Relaxed structures: Sc4GaN5

In Sc4GaN5, one Sc atom in 20 (site 2 of 2) was replaced by Ti or In. All runs used one cell of 50 atoms, in which the atoms and the lattice relaxed.

Sc4GaN5 (I4/mmm), relaxed in r2SCAN (VASP):
{"group": "I4/mmm", "cell": {"a": 3.166, "c": 22.209}, "sites": [["Ga", "2a", 0, 0, 0], ["N", "2b", 0, 0, 0.5], ["N", "4e", 0, 0, 0.0967], ["N", "4e", 0, 0, 0.3006], ["Sc", "4e", 0, 0, 0.1991], ["Sc", "4e", 0, 0, 0.4035]]}

Ti substituting for Sc (site 2 of 2) in Sc4GaN5 (I4/mmm), 1 in 20, relaxed in r2SCAN (VASP):
{"group": "I4", "cell": {"a": 7.056, "c": 22.194}, "sites": [["Ga", "2a", 0, 0, 0.8052], ["Ga", "8c", 0.1123, 0.2976, 0.2999], ["N", "2a", 0, 0, 0.1012], ["N", "2a", 0, 0, 0.2999], ["N", "2a", 0, 0, 0.5015], ["N", "2a", 0, 0, 0.6934], ["N", "2a", 0, 0, 0.8994], ["N", "8c", 0.0967, 0.288, 0.7997], ["N", "8c", 0.0975, 0.2912, 0.6005], ["N", "8c", 0.0995, 0.3009, 0.2036], ["N", "8c", 0.0998, 0.2999, 0.3961], ["N", "8c", 0.1, 0.301, 0.9999], ["Sc", "2a", 0, 0, 0.2033], ["Sc", "2a", 0, 0, 0.3962], ["Sc", "2a", 0, 0, 0.999], ["Sc", "8c", 0.0988, 0.2988, 0.7028], ["Sc", "8c", 0.0995, 0.3009, 0.8973], ["Sc", "8c", 0.0995, 0.2987, 0.4994], ["Sc", "8c", 0.1008, 0.3002, 0.1006], ["Ti", "2a", 0, 0, 0.602]]}

Ti substituting for Sc (site 2 of 2) in Sc4GaN5 (I4/mmm), 1 in 20, relaxed in PBEsol (VASP):
{"group": "I4", "cell": {"a": 6.998, "c": 22.074}, "sites": [["Ga", "2a", 0, 0, 0.8043], ["Ga", "8c", 0.1058, 0.2992, 0.2999], ["N", "2a", 0, 0, 0.1009], ["N", "2a", 0, 0, 0.3], ["N", "2a", 0, 0, 0.5023], ["N", "2a", 0, 0, 0.6943], ["N", "2a", 0, 0, 0.8992], ["N", "8c", 0.0974, 0.2909, 0.6003], ["N", "8c", 0.0975, 0.2925, 0.7997], ["N", "8c", 0.0994, 0.3008, 0.2025], ["N", "8c", 0.0997, 0.2997, 0.3972], ["N", "8c", 0.0999, 0.3008, 0], ["Sc", "2a", 0, 0, 0.2026], ["Sc", "2a", 0, 0, 0.3969], ["Sc", "2a", 0, 0, 0.9993], ["Sc", "8c", 0.0992, 0.2986, 0.7023], ["Sc", "8c", 0.0997, 0.2991, 0.4995], ["Sc", "8c", 0.0999, 0.3006, 0.8978], ["Sc", "8c", 0.1005, 0.3004, 0.1005], ["Ti", "2a", 0, 0, 0.6012]]}

In substituting for Sc (site 2 of 2) in Sc4GaN5 (I4/mmm), 1 in 20, relaxed in r2SCAN (VASP):
{"group": "I4", "cell": {"a": 7.09, "c": 22.252}, "sites": [["Ga", "2a", 0, 0, 0.8007], ["Ga", "8c", 0.098, 0.3003, 0.3001], ["In", "2a", 0, 0, 0.6], ["N", "2a", 0, 0, 0.1004], ["N", "2a", 0, 0, 0.2999], ["N", "2a", 0, 0, 0.4962], ["N", "2a", 0, 0, 0.7076], ["N", "2a", 0, 0, 0.8958], ["N", "8c", 0.1005, 0.3005, 0.3968], ["N", "8c", 0.101, 0.2999, 0.9992], ["N", "8c", 0.1012, 0.3, 0.2031], ["N", "8c", 0.1017, 0.304, 0.8001], ["N", "8c", 0.1025, 0.3065, 0.6008], ["Sc", "2a", 0, 0, 0.2036], ["Sc", "2a", 0, 0, 0.3964], ["Sc", "2a", 0, 0, 0.9992], ["Sc", "8c", 0.0996, 0.2997, 0.101], ["Sc", "8c", 0.1001, 0.3, 0.7039], ["Sc", "8c", 0.1003, 0.3005, 0.4987], ["Sc", "8c", 0.1003, 0.3004, 0.8963]]}

In substituting for Sc (site 2 of 2) in Sc4GaN5 (I4/mmm), 1 in 20, relaxed in PBEsol (VASP):
{"group": "I4", "cell": {"a": 7.039, "c": 22.136}, "sites": [["Ga", "2a", 0, 0, 0.8009], ["Ga", "8c", 0.0991, 0.3, 0.3001], ["In", "2a", 0, 0, 0.5998], ["N", "2a", 0, 0, 0.1002], ["N", "2a", 0, 0, 0.2998], ["N", "2a", 0, 0, 0.4959], ["N", "2a", 0, 0, 0.7073], ["N", "2a", 0, 0, 0.8966], ["N", "8c", 0.1006, 0.3006, 0.3975], ["N", "8c", 0.1012, 0.2999, 0.9993], ["N", "8c", 0.1013, 0.3, 0.2024], ["N", "8c", 0.1022, 0.3038, 0.8001], ["N", "8c", 0.1029, 0.3076, 0.6007], ["Sc", "2a", 0, 0, 0.2031], ["Sc", "2a", 0, 0, 0.3969], ["Sc", "2a", 0, 0, 0.9993], ["Sc", "8c", 0.0996, 0.2996, 0.1009], ["Sc", "8c", 0.1001, 0.3001, 0.7034], ["Sc", "8c", 0.1003, 0.3005, 0.8968], ["Sc", "8c", 0.1004, 0.3005, 0.4988]]}
